Computed properties of TaMo3Se6Te2 (Cm)

TaMo3Se6Te2 was derived from NbMo3Se6Te2 (Cm; itself made from MoSe2 by substitution) by replacing Nb by Ta.

How was it computed?
r2SCAN+D3(BJ): meta-GGA DFT (VASP), gave the structure
rev-vdW-DF2: plane-wave DFT (VASP), relaxed for itself

Computing times, on virtual CPUs of a shared AMD EPYC server
Method | k-points | One run
r2SCAN+D3(BJ) (VASP) | 9×6×9 | 4.7 min on 16 CPUs
rev-vdW-DF2 (VASP) | 9×6×9 | 3.6 min on 16 CPUs
MS-PBEl (VASP) | 9×6×9 | 5.8 min on 12 CPUs
One run is the wall time to compute the 12-atom cell from scratch, at fixed geometry with those k-points, plus any analysis of its bands, orbitals and charges, which differs between methods.

The density of states is a broadened average over interpolated bands, and can be 20% or more from the value at the Fermi level itself.

Where are the atoms?
The crystal is monoclinic (Cm). Its primitive cell in extended XYZ format, in Å:
12
Lattice="0 3.362 0 -1.2088 0 5.7599 12.5208 -1.681 5.7027" pbc="T T T"
Se 1.268 0 2.282
Se 4.47 0 2.954
Se 10.673 0 6.296
Se 0.67 1.681 5.173
Se 6.862 1.681 8.52
Se 3.856 1.681 5.842
Ta 8.868 1.681 6.915
Mo 2.466 0 4.536
Mo 8.23 0 9.821
Mo 3.069 1.681 1.662
Te 7.139 0 5.524
Te 10.301 1.681 9.251

What does the calculation predict?
Formation energy (eV/atom): r2SCAN+D3(BJ) gives −0.642, rev-vdW-DF2 gives −0.573
Volume per atom (Å³): r2SCAN+D3(BJ) gives 22.14, rev-vdW-DF2 gives 22.12
Density of states within 0.4 eV of E_F (states/eV per atom): r2SCAN+D3(BJ) gives 0.31, rev-vdW-DF2 gives 0.34

It has no band gap in r2SCAN+D3(BJ).